Relaxed structures: InAl7As5Sb3

In InAl7As5Sb3, every Sb atom was replaced by P or Bi. Each began in the structure of InAl7As5Sb3, and the atoms and the lattice relaxed within its symmetry.

InAl7As5Sb3 (R3m), relaxed in PBEsol:
{"group": "R3m", "cell": {"a": 4.177, "c": 81.886}, "sites": [["Al", "3a", 0, 0, 0.1272], ["Al", "3a", 0, 0, 0.25], ["Al", "3a", 0, 0, 0.3769], ["Al", "3a", 0, 0, 0.4997], ["Al", "3a", 0, 0, 0.6225], ["Al", "3a", 0, 0, 0.7493], ["Al", "3a", 0, 0, 0.8721], ["As", "3a", 0, 0, 0.347], ["As", "3a", 0, 0, 0.4696], ["As", "3a", 0, 0, 0.5924], ["As", "3a", 0, 0, 0.7192], ["As", "3a", 0, 0, 0.8421], ["In", "3a", 0, 0, 0.002], ["Sb", "3a", 0, 0, 0.0947], ["Sb", "3a", 0, 0, 0.2176], ["Sb", "3a", 0, 0, 0.9678]]}

InAl7As5Sb3 (R3m), relaxed in PBE0+SOC:
{"group": "R3m", "cell": {"a": 4.181, "c": 82.055}, "sites": [["Al", "3a", 0, 0, 0.1278], ["Al", "3a", 0, 0, 0.2507], ["Al", "3a", 0, 0, 0.3775], ["Al", "3a", 0, 0, 0.5003], ["Al", "3a", 0, 0, 0.6231], ["Al", "3a", 0, 0, 0.7501], ["Al", "3a", 0, 0, 0.8729], ["As", "3a", 0, 0, 0.1579], ["As", "3a", 0, 0, 0.2807], ["As", "3a", 0, 0, 0.4076], ["As", "3a", 0, 0, 0.5304], ["As", "3a", 0, 0, 0.653], ["In", "3a", 0, 0, 0.998], ["Sb", "3a", 0, 0, 0.0322], ["Sb", "3a", 0, 0, 0.7825], ["Sb", "3a", 0, 0, 0.9053]]}

InAl7As5P3 (R3m), relaxed in PBEsol:
{"group": "R3m", "cell": {"a": 3.99, "c": 78.373}, "sites": [["Al", "3a", 0, 0, 0.1249], ["Al", "3a", 0, 0, 0.2483], ["Al", "3a", 0, 0, 0.3768], ["Al", "3a", 0, 0, 0.5002], ["Al", "3a", 0, 0, 0.6236], ["Al", "3a", 0, 0, 0.752], ["Al", "3a", 0, 0, 0.8754], ["As", "3a", 0, 0, 0.3457], ["As", "3a", 0, 0, 0.4688], ["As", "3a", 0, 0, 0.5923], ["As", "3a", 0, 0, 0.7206], ["As", "3a", 0, 0, 0.8441], ["In", "3a", 0, 0, 0.9986], ["P", "3a", 0, 0, 0.0946], ["P", "3a", 0, 0, 0.218], ["P", "3a", 0, 0, 0.9661]]}

InAl7As5P3 (R3m), relaxed in PBE0+SOC:
{"group": "R3m", "cell": {"a": 3.994, "c": 78.492}, "sites": [["Al", "3a", 0, 0, 0.1249], ["Al", "3a", 0, 0, 0.2483], ["Al", "3a", 0, 0, 0.3768], ["Al", "3a", 0, 0, 0.5001], ["Al", "3a", 0, 0, 0.6236], ["Al", "3a", 0, 0, 0.752], ["Al", "3a", 0, 0, 0.8754], ["As", "3a", 0, 0, 0.3457], ["As", "3a", 0, 0, 0.4688], ["As", "3a", 0, 0, 0.5923], ["As", "3a", 0, 0, 0.7206], ["As", "3a", 0, 0, 0.8441], ["In", "3a", 0, 0, 0.9986], ["P", "3a", 0, 0, 0.0947], ["P", "3a", 0, 0, 0.2181], ["P", "3a", 0, 0, 0.9662]]}

InAl7As5Bi3 (R3m), relaxed in PBEsol:
{"group": "R3m", "cell": {"a": 4.223, "c": 82.963}, "sites": [["Al", "3a", 0, 0, 0.1277], ["Al", "3a", 0, 0, 0.2504], ["Al", "3a", 0, 0, 0.377], ["Al", "3a", 0, 0, 0.4995], ["Al", "3a", 0, 0, 0.6221], ["Al", "3a", 0, 0, 0.7486], ["Al", "3a", 0, 0, 0.8712], ["As", "3a", 0, 0, 0.3475], ["As", "3a", 0, 0, 0.4698], ["As", "3a", 0, 0, 0.5923], ["As", "3a", 0, 0, 0.7189], ["As", "3a", 0, 0, 0.8415], ["Bi", "3a", 0, 0, 0.0948], ["Bi", "3a", 0, 0, 0.2175], ["Bi", "3a", 0, 0, 0.9683], ["In", "3a", 0, 0, 0.0029]]}

InAl7As5Bi3 (R3m), relaxed in PBE0+SOC:
{"group": "R3m", "cell": {"a": 4.221, "c": 83.081}, "sites": [["Al", "3a", 0, 0, 0.1276], ["Al", "3a", 0, 0, 0.2502], ["Al", "3a", 0, 0, 0.377], ["Al", "3a", 0, 0, 0.4995], ["Al", "3a", 0, 0, 0.6221], ["Al", "3a", 0, 0, 0.7487], ["Al", "3a", 0, 0, 0.8713], ["As", "3a", 0, 0, 0.3474], ["As", "3a", 0, 0, 0.4698], ["As", "3a", 0, 0, 0.5924], ["As", "3a", 0, 0, 0.7191], ["As", "3a", 0, 0, 0.8417], ["Bi", "3a", 0, 0, 0.0948], ["Bi", "3a", 0, 0, 0.2174], ["Bi", "3a", 0, 0, 0.9681], ["In", "3a", 0, 0, 0.0028]]}

InAl7As5Bi3 (R3m), held on the lattice of InAl7As5Sb3, relaxed in r2SCAN:
{"group": "R3m", "cell": {"a": 4.185, "c": 82.101}, "sites": [["Al", "3a", 0, 0, 0.1287], ["Al", "3a", 0, 0, 0.2513], ["Al", "3a", 0, 0, 0.378], ["Al", "3a", 0, 0, 0.5005], ["Al", "3a", 0, 0, 0.6229], ["Al", "3a", 0, 0, 0.7497], ["Al", "3a", 0, 0, 0.8723], ["As", "3a", 0, 0, 0.1584], ["As", "3a", 0, 0, 0.281], ["As", "3a", 0, 0, 0.4077], ["As", "3a", 0, 0, 0.5302], ["As", "3a", 0, 0, 0.6525], ["Bi", "3a", 0, 0, 0.0318], ["Bi", "3a", 0, 0, 0.7825], ["Bi", "3a", 0, 0, 0.9051], ["In", "3a", 0, 0, 0.9972]]}

InAl7As5Bi3 (R3m), held on the lattice of InAl7As5Sb3, relaxed in PBEsol:
{"group": "R3m", "cell": {"a": 4.177, "c": 81.886}, "sites": [["Al", "3a", 0, 0, 0.1278], ["Al", "3a", 0, 0, 0.2504], ["Al", "3a", 0, 0, 0.3771], ["Al", "3a", 0, 0, 0.4995], ["Al", "3a", 0, 0, 0.622], ["Al", "3a", 0, 0, 0.7486], ["Al", "3a", 0, 0, 0.8712], ["As", "3a", 0, 0, 0.3475], ["As", "3a", 0, 0, 0.4697], ["As", "3a", 0, 0, 0.5922], ["As", "3a", 0, 0, 0.7189], ["As", "3a", 0, 0, 0.8414], ["Bi", "3a", 0, 0, 0.0949], ["Bi", "3a", 0, 0, 0.2175], ["Bi", "3a", 0, 0, 0.9683], ["In", "3a", 0, 0, 0.0029]]}

InAl7As5Bi3 (R3m), held on the lattice of InAl7As5Sb3, relaxed in PBE0+SOC:
{"group": "R3m", "cell": {"a": 4.181, "c": 82.055}, "sites": [["Al", "3a", 0, 0, 0.1277], ["Al", "3a", 0, 0, 0.2503], ["Al", "3a", 0, 0, 0.377], ["Al", "3a", 0, 0, 0.4995], ["Al", "3a", 0, 0, 0.6221], ["Al", "3a", 0, 0, 0.7487], ["Al", "3a", 0, 0, 0.8713], ["As", "3a", 0, 0, 0.3474], ["As", "3a", 0, 0, 0.4697], ["As", "3a", 0, 0, 0.5923], ["As", "3a", 0, 0, 0.719], ["As", "3a", 0, 0, 0.8416], ["Bi", "3a", 0, 0, 0.0949], ["Bi", "3a", 0, 0, 0.2175], ["Bi", "3a", 0, 0, 0.9681], ["In", "3a", 0, 0, 0.0028]]}
